Relaxed structures: BaIrGe3

In BaIrGe3, one Ge atom in 15 (4-fold site) was replaced by Si, Ga or Sb. All runs used one cell of 25 atoms, in which the atoms and the lattice relaxed.

Si substituting for Ge (4-fold site) in BaIrGe3 (I4mm), 1 in 15, relaxed in r2SCAN:
25
Lattice="2.2821 6.8023 -5.1156 6.8462 -2.2674 -5.1156 -6.8462 2.2674 -5.1156" pbc="T T T"
Si 2.282 4.535 -12.773
Ge -0.002 6.786 -12.822
Ir 2.282 6.732 -11.798
Ba -0.015 4.541 -10.222
Ba 4.579 4.529 -10.222
Ge 2.282 2.283 -9.325
Ge -2.324 6.808 -9.311
Ge 2.282 6.787 -9.325
Ge 2.283 -0.02 -7.71
Ge -0.001 2.247 -7.702
Ge 4.564 2.271 -7.701
Ge 2.282 4.535 -7.704
Ge -2.28 4.551 -7.706
Ge 0 6.798 -7.701
Ir 4.564 0 -6.664
Ir 0.001 4.526 -6.661
Ir 4.563 4.543 -6.661
Ir -4.564 4.605 -6.683
Ba 6.847 -2.26 -5.119
Ba -2.282 2.267 -5.115
Ba 2.282 2.26 -5.119
Ge 4.564 0 -4.201
Ge 0.042 4.53 -4.195
Ge 2.283 0.021 -2.586
Ge -0.001 2.288 -2.595

Si substituting for Ge (4-fold site) in BaIrGe3 (I4mm), 1 in 15, relaxed in PBEsol:
25
Lattice="2.2587 6.7426 -5.0855 6.7757 -2.2474 -5.0855 -6.7757 2.2474 -5.0855" pbc="T T T"
Ge -0.003 6.73 -12.751
Si 2.259 4.495 -12.708
Ir 2.259 6.678 -11.723
Ba 0 0.006 -10.17
Ba -0.012 4.5 -10.162
Ba 4.529 4.49 -10.162
Ge 2.259 2.26 -9.269
Ge -2.302 6.747 -9.252
Ge 2.258 6.73 -9.269
Ge 2.26 -0.015 -7.669
Ge 0 2.227 -7.66
Ge 4.518 2.252 -7.662
Ge -2.256 4.508 -7.665
Ge 2.259 4.495 -7.662
Ge -0.001 6.738 -7.662
Ir 4.517 0 -6.619
Ir 0.002 4.486 -6.616
Ir 4.516 4.504 -6.616
Ir -4.517 4.56 -6.638
Ba -2.259 2.247 -5.083
Ba 2.259 2.242 -5.085
Ge 4.517 0 -4.174
Ge 0.044 4.491 -4.167
Ge 2.258 0.02 -2.575
Ge -0.001 2.262 -2.584

Si substituting for Ge (4-fold site) in BaIrGe3 (I4mm), 1 in 15, relaxed in HSE06:
25
Lattice="2.2711 6.7681 -5.113 6.8128 -2.2559 -5.113 -6.8128 2.2559 -5.113" pbc="T T T"
Si 2.271 4.512 -12.762
Ge -0.003 6.753 -12.811
Ir 2.271 6.701 -11.794
Ba 0.001 0.006 -10.221
Ba -0.013 4.517 -10.213
Ba 4.555 4.507 -10.213
Ge 2.272 2.272 -9.336
Ge -2.312 6.774 -9.319
Ge 2.27 6.752 -9.336
Ge 2.272 -0.019 -7.702
Ge -0.001 2.235 -7.694
Ge 4.54 2.261 -7.692
Ge -2.268 4.527 -7.698
Ge 2.271 4.512 -7.695
Ge 0.002 6.764 -7.692
Ir 4.542 0 -6.662
Ir 0.002 4.503 -6.659
Ir 4.54 4.521 -6.659
Ir -4.542 4.579 -6.681
Ba -2.271 2.256 -5.106
Ba 2.27 2.25 -5.108
Ge 4.542 0 -4.213
Ge 0.041 4.507 -4.205
Ge 2.272 0.021 -2.581
Ge -0.001 2.275 -2.589

Ga substituting for Ge (4-fold site) in BaIrGe3 (I4mm), 1 in 15, relaxed in r2SCAN:
25
Lattice="2.2754 6.8683 -5.1202 6.8302 -2.2907 -5.1202 -6.8302 2.2907 -5.1202" pbc="T T T"
Ga 2.276 4.579 -12.781
Ge 0.017 6.854 -12.824
Ba -0.002 4.58 -10.235
Ba 4.553 4.578 -10.235
Ge 2.283 2.282 -9.321
Ge -2.295 6.865 -9.344
Ge 2.262 -0.019 -7.703
Ge -0.006 2.301 -7.719
Ge 4.57 2.287 -7.711
Ge -2.295 4.594 -7.704
Ge 2.276 4.579 -7.707
Ge -0.019 6.871 -7.711
Ir 4.553 -0.001 -6.681
Ir -0.01 4.58 -6.681
Ir 4.561 4.577 -6.681
Ir 0.002 0.038 -6.648
Ir -4.556 4.542 -6.648
Ba -2.277 2.29 -5.124
Ba 2.279 2.283 -5.131
Ge -0.006 0.007 -4.201
Ge 4.553 -0.001 -4.223
Ge 0.016 4.584 -4.224
Ge 2.282 -0.011 -2.598
Ge 0.014 2.308 -2.583
Ba -0.003 0.006 -0.01

Ga substituting for Ge (4-fold site) in BaIrGe3 (I4mm), 1 in 15, relaxed in PBEsol:
25
Lattice="2.2545 6.7982 -5.0899 6.7689 -2.2679 -5.0899 -6.7689 2.2679 -5.0899" pbc="T T T"
Ge 0.015 6.786 -12.755
Ga 2.255 4.532 -12.71
Ba -0.001 4.533 -10.174
Ba 4.511 4.53 -10.174
Ge 2.262 2.258 -9.262
Ge -2.275 6.795 -9.285
Ge 2.243 -0.018 -7.663
Ge -0.007 2.278 -7.677
Ge 4.527 2.263 -7.669
Ge -2.274 4.546 -7.666
Ge 2.255 4.532 -7.666
Ge -0.017 6.801 -7.669
Ir 0.001 0.038 -6.605
Ir 4.512 -0.001 -6.635
Ir -4.514 4.495 -6.605
Ir -0.009 4.535 -6.636
Ir 4.519 4.529 -6.636
Ba -2.257 2.267 -5.092
Ba 2.258 2.259 -5.098
Ge -0.006 0.007 -4.172
Ge 4.512 -0.001 -4.193
Ge 0.016 4.537 -4.195
Ge 2.263 -0.012 -2.587
Ge 0.013 2.284 -2.573
Ba -0.002 0.007 -0.008

Ga substituting for Ge (4-fold site) in BaIrGe3 (I4mm), 1 in 15, relaxed in HSE06:
25
Lattice="2.2616 6.8342 -5.1284 6.7933 -2.2809 -5.1284 -6.7933 2.2809 -5.1284" pbc="T T T"
Ga 2.262 4.556 -12.774
Ge 0.014 6.826 -12.842
Ba -0.003 4.555 -10.243
Ba 4.528 4.557 -10.243
Ge 2.273 2.272 -9.356
Ge -2.269 6.83 -9.376
Ge 2.25 -0.014 -7.714
Ge -0.007 2.291 -7.728
Ge 4.544 2.275 -7.715
Ge -2.283 4.567 -7.713
Ge 2.262 4.556 -7.719
Ge -0.019 6.837 -7.715
Ir 0.002 0.045 -6.66
Ir 4.528 -0.002 -6.695
Ir -4.532 4.514 -6.66
Ir -0.009 4.558 -6.692
Ir 4.534 4.554 -6.692
Ba 6.791 -2.275 -5.13
Ba -2.265 2.279 -5.124
Ba 2.265 2.272 -5.13
Ge -0.009 0.006 -4.227
Ge 4.528 -0.002 -4.249
Ge 0.001 4.563 -4.248
Ge 2.27 -0.014 -2.6
Ge 0.013 2.291 -2.585

Sb substituting for Ge (4-fold site) in BaIrGe3 (I4mm), 1 in 15, relaxed in r2SCAN:
25
Lattice="2.2838 6.9025 -5.152 6.8505 -2.3006 -5.152 -6.8505 2.3006 -5.152" pbc="T T T"
Sb 2.284 4.602 -12.93
Ge -0.004 6.961 -12.899
Ba 0.002 0.015 -10.306
Ba -0.013 4.59 -10.279
Ba 4.58 4.614 -10.279
Ge 2.293 2.303 -9.382
Ge -2.207 6.903 -9.428
Ge 2.274 6.9 -9.382
Ge 2.293 0.054 -7.75
Ge -0.001 2.329 -7.764
Ge 4.566 2.297 -7.754
Ge 0.001 6.906 -7.754
Ge -2.279 4.543 -7.747
Ge 2.284 4.602 -7.744
Ir 4.567 0 -6.714
Ir -0.001 0.084 -6.691
Ir -4.566 4.517 -6.691
Ir -0.002 4.612 -6.721
Ir 4.569 4.592 -6.721
Ba 2.281 2.286 -5.154
Ba -2.283 2.301 -5.129
Ge 4.567 0 -4.251
Ge -0.076 4.601 -4.276
Ge 2.284 -0.028 -2.612
Ge -0.009 2.247 -2.598

Sb substituting for Ge (4-fold site) in BaIrGe3 (I4mm), 1 in 15, relaxed in PBEsol:
25
Lattice="2.2613 6.8337 -5.1234 6.7837 -2.2778 -5.1234 -6.7837 2.2778 -5.1234" pbc="T T T"
Sb 2.261 4.556 -12.862
Ge -0.004 6.884 -12.835
Ba 0.003 0.013 -10.248
Ba -0.011 4.545 -10.219
Ba 4.534 4.567 -10.219
Ge -2.18 6.834 -9.37
Ge 2.269 2.283 -9.328
Ge 2.254 6.829 -9.328
Ge 2.269 0.046 -7.714
Ge -0.001 2.308 -7.728
Ge 4.522 2.274 -7.711
Ge -2.257 4.505 -7.711
Ge 2.261 4.556 -7.71
Ge 0.001 6.838 -7.711
Ir 4.522 0 -6.671
Ir 4.525 4.545 -6.678
Ir -0.002 4.567 -6.678
Ir 0 0.083 -6.647
Ir -4.522 4.473 -6.647
Ba -2.261 2.278 -5.101
Ba 2.259 2.265 -5.125
Ge 4.522 0 -4.226
Ge -0.081 4.556 -4.246
Ge 2.262 -0.03 -2.604
Ge -0.008 2.232 -2.59

Sb substituting for Ge (4-fold site) in BaIrGe3 (I4mm), 1 in 15, relaxed in HSE06:
25
Lattice="2.2715 6.8648 -5.1528 6.8135 -2.288 -5.1528 -6.8135 2.288 -5.1528" pbc="T T T"
Sb 2.271 4.577 -12.933
Ge -0.004 6.921 -12.898
Ba 0.002 0.014 -10.301
Ba -0.01 4.565 -10.274
Ba 4.553 4.588 -10.274
Ge 2.278 2.29 -9.397
Ge -2.195 6.866 -9.441
Ge 2.264 6.863 -9.397
Ge -0.001 2.315 -7.76
Ge 2.28 0.05 -7.748
Ge 4.544 2.284 -7.749
Ge -2.266 4.52 -7.746
Ge 2.271 4.577 -7.742
Ge -0.001 6.869 -7.749
Ir 4.542 0 -6.715
Ir 0 0.077 -6.694
Ir -4.542 4.5 -6.694
Ir -0.002 4.586 -6.722
Ir 4.545 4.567 -6.722
Ba -2.271 2.288 -5.124
Ba 2.269 2.274 -5.149
Ge 4.542 0 -4.264
Ge -0.076 4.575 -4.288
Ge 2.272 -0.027 -2.608
Ge -0.009 2.238 -2.595
